Relaxed structures: ZrIr7

In ZrIr7, every Ir atom was replaced by Co, Ru or Au. Each began in the structure of ZrIr7, and the atoms and the lattice relaxed within its symmetry.

ZrIr7 (Fm-3m), relaxed in LDA (GPAW):
{"group": "Fm-3m", "cell": {"a": 7.703}, "sites": [["Ir", "4b", 0, 0, 0.5], ["Ir", "24d", 0, 0.25, 0.25], ["Zr", "4a", 0, 0, 0]]}

ZrIr7 (Fm-3m), relaxed in LAK (VASP):
{"group": "Fm-3m", "cell": {"a": 7.874}, "sites": [["Ir", "4b", 0, 0, 0.5], ["Ir", "24d", 0, 0.25, 0.25], ["Zr", "4a", 0, 0, 0]]}

ZrIr7 (Fm-3m), relaxed in OFR2 (VASP):
{"group": "Fm-3m", "cell": {"a": 7.777}, "sites": [["Ir", "4b", 0, 0, 0.5], ["Ir", "24d", 0, 0.25, 0.25], ["Zr", "4a", 0, 0, 0]]}

ZrIr7 (Fm-3m), relaxed in HSE06 (VASP):
{"group": "Fm-3m", "cell": {"a": 7.768}, "sites": [["Ir", "4b", 0, 0, 0.5], ["Ir", "24d", 0, 0.25, 0.25], ["Zr", "4a", 0, 0, 0]]}

ZrCo7 (Fm-3m), spin-polarized, relaxed in PBEsol (VASP):
{"group": "Fm-3m", "cell": {"a": 7.153}, "sites": [["Co", "4b", 0, 0, 0.5], ["Co", "24d", 0, 0.25, 0.25], ["Zr", "4a", 0, 0, 0]]}

ZrCo7 (Fm-3m), spin-polarized, relaxed in OFR2 (VASP):
{"group": "Fm-3m", "cell": {"a": 7.183}, "sites": [["Co", "4b", 0, 0, 0.5], ["Co", "24d", 0, 0.25, 0.25], ["Zr", "4a", 0, 0, 0]]}

ZrRu7 (Fm-3m), relaxed in PBEsol (VASP):
{"group": "Fm-3m", "cell": {"a": 7.67}, "sites": [["Ru", "4b", 0, 0, 0.5], ["Ru", "24d", 0, 0.25, 0.25], ["Zr", "4a", 0, 0, 0]]}

ZrRu7 (Fm-3m), relaxed in OFR2 (VASP):
{"group": "Fm-3m", "cell": {"a": 7.686}, "sites": [["Ru", "4b", 0, 0, 0.5], ["Ru", "24d", 0, 0.25, 0.25], ["Zr", "4a", 0, 0, 0]]}

ZrAu7 (Fm-3m), relaxed in PBEsol (VASP):
{"group": "Fm-3m", "cell": {"a": 8.253}, "sites": [["Au", "4b", 0, 0, 0.5], ["Au", "24d", 0, 0.25, 0.25], ["Zr", "4a", 0, 0, 0]]}

ZrAu7 (Fm-3m), relaxed in LDA (GPAW):
{"group": "Fm-3m", "cell": {"a": 8.218}, "sites": [["Au", "4b", 0, 0, 0.5], ["Au", "24d", 0, 0.25, 0.25], ["Zr", "4a", 0, 0, 0]]}

ZrAu7 (Fm-3m), relaxed in LAK (VASP):
{"group": "Fm-3m", "cell": {"a": 8.566}, "sites": [["Au", "4b", 0, 0, 0.5], ["Au", "24d", 0, 0.25, 0.25], ["Zr", "4a", 0, 0, 0]]}

ZrAu7 (Fm-3m), relaxed in OFR2 (VASP):
{"group": "Fm-3m", "cell": {"a": 8.279}, "sites": [["Au", "4b", 0, 0, 0.5], ["Au", "24d", 0, 0.25, 0.25], ["Zr", "4a", 0, 0, 0]]}

ZrAu7 (Fm-3m), relaxed in HSE06 (VASP):
{"group": "Fm-3m", "cell": {"a": 8.336}, "sites": [["Au", "4b", 0, 0, 0.5], ["Au", "24d", 0, 0.25, 0.25], ["Zr", "4a", 0, 0, 0]]}

ZrCo7 (Fm-3m), held on the lattice of ZrIr7, spin-polarized, relaxed in r2SCAN (VASP):
{"group": "Fm-3m", "cell": {"a": 7.807}, "sites": [["Co", "4b", 0, 0, 0.5], ["Co", "24d", 0, 0.25, 0.25], ["Zr", "4a", 0, 0, 0]]}

ZrCo7 (Fm-3m), held on the lattice of ZrIr7, spin-polarized, relaxed in PBEsol (VASP):
{"group": "Fm-3m", "cell": {"a": 7.764}, "sites": [["Co", "4b", 0, 0, 0.5], ["Co", "24d", 0, 0.25, 0.25], ["Zr", "4a", 0, 0, 0]]}

ZrCo7 (Fm-3m), held on the lattice of ZrIr7, spin-polarized, relaxed in OFR2 (VASP):
{"group": "Fm-3m", "cell": {"a": 7.777}, "sites": [["Co", "4b", 0, 0, 0.5], ["Co", "24d", 0, 0.25, 0.25], ["Zr", "4a", 0, 0, 0]]}
